Computed properties of Ti3Co2NiSiGe2 (Pm)

This crystal was derived from Ti3Co2NiSi3 (Amm2; itself made from TiCoSi by substitution) by replacing 66.7% of the Si by Ge in an ordered pattern.

Method
The DFT code relaxed the cell in PBE, with the DFT code's soft PAW datasets, plane waves to 420 eV, Gaussian smearing of 0.1 eV. A copy was also relaxed with the machine-learned potential SevenNet-0.

Computing times, on virtual CPUs of a shared Intel Xeon (Granite Rapids) server
Method | k-points | One run
PBE | 8×6×6 | 73 s on 4 CPUs
SevenNet-0 | n/a | under 1 s on 1 CPU
One run is the wall time to compute the 9-atom cell from scratch, at fixed geometry with those k-points, plus any analysis of its bands, orbitals and charges, which differs between methods.

The density of states is a broadened average over interpolated bands, and can be 20% or more from the value at the Fermi level itself. The properties listed below are for a state with no moment on Co or Ni.

Structure
The crystal is monoclinic (Pm). Its primitive cell in extended XYZ format, in Å:
9
Lattice="-3.7494 0 0 0 -5.2897 3.0847 0 5.2925 3.0895" pbc="T T T"
Ge 0 1.771 3.085
Ge -1.875 -0.001 0.002
Si 0 -1.764 3.085
Ti -1.875 -0.032 3.546
Ti -1.875 -2.963 4.396
Ti -1.875 -2.3 1.377
Co 0 -1.276 5.336
Co 0 -3.952 2.35
Ni 0 -0.052 1.514

Stability
At 0 K, SevenNet-0 finds no imaginary vibration in a supercell of 72 atoms.

Properties
Property | PBE | SevenNet-0
Formation energy (eV/atom) | −0.667 | −0.732
Volume per atom (Å³) | 13.61 | 13.59
Bulk modulus (GPa) | n/a | 165
Density of states within 0.4 eV of E_F (states/eV per atom) | 0.80 | n/a

It has no band gap in PBE, and the states at the Fermi level are mainly Ti d and Co d.